Orthorhombic NiOBr from first principles

This crystal was built from TiOBr (Pmmn) by replacing Ti by Ni.

Method
The geometry is from r2SCAN+rVV10 (our DFT code, 500 eV cutoff) under symmetry constraints. Single-point runs followed with the hybrid HSE06 (our DFT code) and LDA (VASP). Values from rVV10 (our DFT code) follow a separate relaxation.

Computing times, on virtual CPUs of a shared AMD EPYC server
Method | k-points | One run
r2SCAN+rVV10 (our DFT code) | 10×9×4 | 1.7 min on 1 CPU
rVV10 (our DFT code) | 10×9×4 | 53 s on 1 CPU
LDA (VASP) | 10×9×4 | not given
r2SCAN+rVV10+SOC (VASP) | 10×9×4 | not given
r2SCAN (our DFT code) | 10×9×4 | 1.9 min on 1 CPU
HSE06 (our DFT code) | 8×7×3 | 3.4 min on 2 CPUs
PBEsol+DMFT (w2dynamics) | 12×10×4 | not given
One run is the wall time to compute the 6-atom cell from scratch, at fixed geometry with those k-points, plus any analysis of its bands, orbitals and charges, which differs between methods. DMFT's k-points and times are for primitive cells, which can have fewer atoms, and one run covers its bands and all the iterations of its loop.

r2SCAN+rVV10 tends to overstate a metal's moments. The formation energy's elemental references include the Br2 molecule. HSE06 tends to make a metal's bands too wide and its moments too large, so a GGA is often nearer to measurement. The density of states is a broadened average over interpolated bands, and can be 20% or more from the value at the Fermi level itself. Bulk NiOBr was computed with parallel spins. At its relaxed geometry under rVV10, the lower of two antiparallel starts ends within 15 meV per magnetic atom, so the true order is left open. That test may not hold for r2SCAN+rVV10, which finds much larger moments.

Structure
The crystal is orthorhombic, Pmmn (No. 59, origin choice 1), with a = 3.184 Å, b = 3.733 Å, c = 8.069 Å. Its sites are O 2b (0, 1/2, 0.052); Ni 2a (0, 0, 0.101); Br 2b (1/2, 0, 0.323).

Properties
Property | r2SCAN+rVV10 | HSE06 | rVV10 | LDA
Formation energy (eV/atom) | −0.868 | n/a | −0.758 | n/a
Spin moment per atom (μB) | 0.33 | 0.33 | 0.28 | 0.00
Volume per atom (Å³) | 15.99 | n/a | 16.45 | n/a
Bulk modulus (GPa) | 51 | n/a | 52 | n/a
Density of states at E_F (states/eV per atom) | 0.33 | 0.21 | 0.56 | 0.83
Shear modulus (GPa) | 27 | n/a | 25 | n/a
Highest phonon at Γ (cm⁻¹) | n/a | n/a | 608 | n/a

It has no band gap in r2SCAN+rVV10. It has none in HSE06 either. BEEF-vdW in the program VASP disagrees on the volume per atom, giving 17.77 Å³. Dynamical mean-field theory (PBEsol+DMFT in w2dynamics; U = 8.9 eV and J = 0.93 eV on Ni d; a static U of 3 eV on Br p and 8 eV on O p) describes the paramagnet at 600 K. Such results depend on U and J, and some true Mott insulators stay metals. The paramagnet is a metal whose quasiparticles are damped, so its mass enhancement is rough. It has a mass enhancement of 3.0 and unscreened d moments of up to 0.9 μB.

Stability
At 0 K, rVV10 finds no imaginary vibration at the zone centre.